Relaxed structures: Cu

The crystal structure of Cu at 9 GPa was changed from hcp to I4/mmm, bcc or fcc. The composition was held, and the atoms and the lattice relaxed at 9 GPa within each structure's symmetry.

Cu (I4/mmm), at 9 GPa, relaxed in PBEsol (Quantum ESPRESSO):
{"group": "I4/mmm", "cell": {"a": 2.835, "c": 2.686}, "sites": [["Cu", "2a", 0, 0, 0]]}

Cu (Im-3m), at 9 GPa, relaxed in PBEsol (Quantum ESPRESSO):
{"group": "Im-3m", "cell": {"a": 2.785}, "sites": [["Cu", "2a", 0, 0, 0]]}
